Relaxed structures: Ti3Ni3Ga2B

In Ti3Ni3Ga2B, every Ni atom was replaced by Cu, Pd or Pt. Each began in the structure of Ti3Ni3Ga2B, and the atoms and the lattice relaxed within its symmetry.

Ti3Pd3Ga2B (Amm2), held on the lattice of Ti3Ni3Ga2B, relaxed in PBEsol (GPAW):
{"group": "Amm2", "cell": {"a": 2.992, "b": 11.473, "c": 6.621}, "sites": [["B", "2a", 0, 0, 0.0095], ["Ga", "4e", 0.5, 0.166, 0.4907], ["Pd", "2a", 0, 0, 0.4106], ["Pd", "4e", 0.5, 0.1242, 0.1178], ["Ti", "2b", 0.5, 0, 0.7568], ["Ti", "4d", 0, 0.188, 0.803]]}
